Relaxed structures: TiVCo2Si2

Biaxial strain was applied to TiVCo2Si2 in the (001) plane. Positive strain is tensile. Indices refer to the conventional cell of the ordered crystal (P21/m). The atoms and the rest of the lattice relaxed, so that the only stress is the imposed one.

TiVCo2Si2 (P21/m), relaxed in LDA (VASP):
{"group": "P2_1/m", "cell": {"a": 5.923, "b": 3.583, "c": 6.725, "beta": 90.76}, "sites": [["Co", "2e", 0.1461, 0.25, 0.5595], ["Co", "2e", 0.3575, 0.75, 0.0641], ["Si", "2e", 0.2224, 0.75, 0.3769], ["Si", "2e", 0.2604, 0.25, 0.885], ["Ti", "2e", 0.4785, 0.75, 0.6911], ["V", "2e", 0.0199, 0.25, 0.181]]}

TiVCo2Si2 (P21/m), -2% biaxial strain in the (001) plane, relaxed in LDA (VASP):
{"group": "P2_1/m", "cell": {"a": 5.804, "b": 3.511, "c": 6.838, "beta": 90.78}, "sites": [["Co", "2e", 0.1489, 0.25, 0.561], ["Co", "2e", 0.3547, 0.75, 0.0648], ["Si", "2e", 0.2238, 0.75, 0.375], ["Si", "2e", 0.2605, 0.25, 0.8836], ["Ti", "2e", 0.4734, 0.75, 0.6882], ["V", "2e", 0.0244, 0.25, 0.1791]]}

TiVCo2Si2 (P21/m), -1% biaxial strain in the (001) plane, relaxed in LDA (VASP):
{"group": "P2_1/m", "cell": {"a": 5.864, "b": 3.547, "c": 6.78, "beta": 90.77}, "sites": [["Co", "2e", 0.1475, 0.25, 0.5602], ["Co", "2e", 0.3561, 0.75, 0.0644], ["Si", "2e", 0.2231, 0.75, 0.3759], ["Si", "2e", 0.2604, 0.25, 0.8843], ["Ti", "2e", 0.476, 0.75, 0.6897], ["V", "2e", 0.0221, 0.25, 0.1801]]}

TiVCo2Si2 (P21/m), +1% biaxial strain in the (001) plane, relaxed in LDA (VASP):
{"group": "P2_1/m", "cell": {"a": 5.982, "b": 3.618, "c": 6.674, "beta": 90.74}, "sites": [["Co", "2e", 0.1447, 0.25, 0.5589], ["Co", "2e", 0.3589, 0.75, 0.0639], ["Si", "2e", 0.2217, 0.75, 0.3779], ["Si", "2e", 0.2604, 0.25, 0.8858], ["Ti", "2e", 0.4809, 0.75, 0.6924], ["V", "2e", 0.0177, 0.25, 0.182]]}

TiVCo2Si2 (P21/m), +2% biaxial strain in the (001) plane, relaxed in LDA (VASP):
{"group": "P2_1/m", "cell": {"a": 6.041, "b": 3.654, "c": 6.624, "beta": 90.72}, "sites": [["Co", "2e", 0.1432, 0.25, 0.5584], ["Co", "2e", 0.3604, 0.75, 0.0639], ["Si", "2e", 0.2211, 0.75, 0.3791], ["Si", "2e", 0.2604, 0.25, 0.8867], ["Ti", "2e", 0.4833, 0.75, 0.6936], ["V", "2e", 0.0155, 0.25, 0.183]]}

TiVCo2Si2 (P21/m), +2% biaxial strain in the (001) plane, other dimensions held, relaxed in LDA (VASP):
{"group": "P2_1/m", "cell": {"a": 6.041, "b": 3.654, "c": 6.725, "beta": 90.77}, "sites": [["Co", "2e", 0.144, 0.25, 0.5588], ["Co", "2e", 0.3596, 0.75, 0.0642], ["Si", "2e", 0.2213, 0.75, 0.3786], ["Si", "2e", 0.2604, 0.25, 0.8864], ["Ti", "2e", 0.4814, 0.75, 0.6938], ["V", "2e", 0.0172, 0.25, 0.1825]]}
